Relaxed structures: SnSb2Te4

In SnSb2Te4, one Sn atom in 4 was replaced by Cu or Pb. All runs used one cell of 28 atoms, in which the atoms and the lattice relaxed.

SnSb2Te4 (R-3m), relaxed in LDA (VASP):
{"group": "R-3m", "cell": {"a": 4.3, "c": 40.371}, "sites": [["Sb", "6c", 0, 0, 0.4272], ["Sn", "3a", 0, 0, 0], ["Te", "6c", 0, 0, 0.1353], ["Te", "6c", 0, 0, 0.2874]]}

Cu substituting for Sn in SnSb2Te4 (R-3m), 1 in 4, relaxed in r2SCAN+rVV10 (our DFT code):
28
Lattice="-8.5793 -0.0043 -0.0428 4.2934 7.4365 -0.0001 -0.0701 -4.917 -13.7561" pbc="T T T"
Te -1.982 -3.846 -12.146
Te -6.576 -3.76 -12.021
Te -4.358 0.047 -11.984
Te -0.08 0.007 -11.912
Sb -4.334 -2.401 -10.166
Sb -0.051 -2.487 -9.976
Sb 2.086 1.294 -9.968
Sb -2.196 1.274 -9.937
Te -6.436 -1.28 -8.4
Te -2.239 -1.263 -8.331
Te -4.378 2.483 -8.268
Te -0.06 2.502 -8.314
Te -4.331 -0.055 -5.478
Te -0.017 -0.035 -5.541
Te -2.159 3.714 -5.495
Te 2.046 3.738 -5.409
Sb -2.155 1.25 -3.872
Sb -6.485 1.227 -3.832
Sb -4.279 4.969 -3.841
Sb 0.025 4.998 -3.643
Te -4.31 2.45 -1.897
Te -0.031 2.376 -1.788
Te 2.157 6.201 -1.825
Te -2.402 6.312 -1.663
Cu 0.213 0.371 -0.005
Sn -2.164 3.723 -0.027
Sn 2.148 3.72 -0.005
Sn 0.02 7.42 -0.026

Cu substituting for Sn in SnSb2Te4 (R-3m), 1 in 4, relaxed in rVV10 (our DFT code):
28
Lattice="-8.7882 -0.0145 -0.0385 4.4066 7.6331 0.0001 -0.0704 -5.0483 -13.8018" pbc="T T T"
Te -2.004 -3.971 -12.171
Te -6.74 -3.882 -12.024
Te -4.462 0.021 -11.978
Te -0.077 0.001 -11.915
Sb -4.45 -2.46 -10.128
Sb -0.048 -2.549 -9.945
Sb -2.232 1.306 -9.908
Sb 2.153 1.338 -9.936
Te -6.593 -1.322 -8.337
Te -2.292 -1.302 -8.278
Te -0.054 2.563 -8.262
Te -4.475 2.541 -8.214
Te -4.433 -0.065 -5.572
Te -0.014 -0.035 -5.636
Te -2.205 3.805 -5.588
Te 2.107 3.832 -5.513
Sb -6.635 1.255 -3.906
Sb -2.205 1.291 -3.942
Sb -4.37 5.104 -3.915
Sb 0.048 5.12 -3.722
Te -4.413 2.504 -1.936
Te 2.204 6.35 -1.872
Te -0.036 2.424 -1.826
Te -2.481 6.482 -1.68
Cu 0.209 0.369 -0.002
Sn -2.21 3.828 -0.025
Sn 2.208 3.826 -0.005
Sn 0.039 7.619 -0.023

Pb substituting for Sn in SnSb2Te4 (R-3m), 1 in 4, relaxed in r2SCAN+rVV10 (our DFT code):
{"group": "R-3m", "cell": {"a": 8.68, "c": 42.156}, "sites": [["Pb", "3a", 0, 0, 0], ["Sb", "6c", 0, 0, 0.4261], ["Sb", "18h", 0.0004, 0.5002, 0.425], ["Sn", "9e", 0, 0.5, 0], ["Te", "6c", 0, 0, 0.1307], ["Te", "6c", 0, 0, 0.2888], ["Te", "18h", 0.0018, 0.5009, 0.8687], ["Te", "18h", 0.0051, 0.5025, 0.2879]]}

Pb substituting for Sn in SnSb2Te4 (R-3m), 1 in 4, relaxed in rVV10 (our DFT code):
{"group": "R-3m", "cell": {"a": 8.889, "c": 41.97}, "sites": [["Pb", "3a", 0, 0, 0], ["Sb", "6c", 0, 0, 0.428], ["Sb", "18h", 0.0003, 0.5002, 0.4271], ["Sn", "9e", 0, 0.5, 0], ["Te", "6c", 0, 0, 0.1336], ["Te", "6c", 0, 0, 0.2876], ["Te", "18h", 0.0014, 0.5007, 0.8659], ["Te", "18h", 0.0043, 0.5022, 0.2869]]}

Pb substituting for Sn in SnSb2Te4 (R-3m), 1 in 4, relaxed in LDA (VASP):
{"group": "R-3m", "cell": {"a": 8.615, "c": 40.428}, "sites": [["Pb", "3a", 0, 0, 0], ["Sb", "6c", 0, 0, 0.4284], ["Sb", "18h", 0.0004, 0.5002, 0.4272], ["Sn", "9e", 0, 0.5, 0], ["Te", "6c", 0, 0, 0.1349], ["Te", "6c", 0, 0, 0.2875], ["Te", "18h", 0.0018, 0.5009, 0.8645], ["Te", "18h", 0.0051, 0.5025, 0.2866]]}
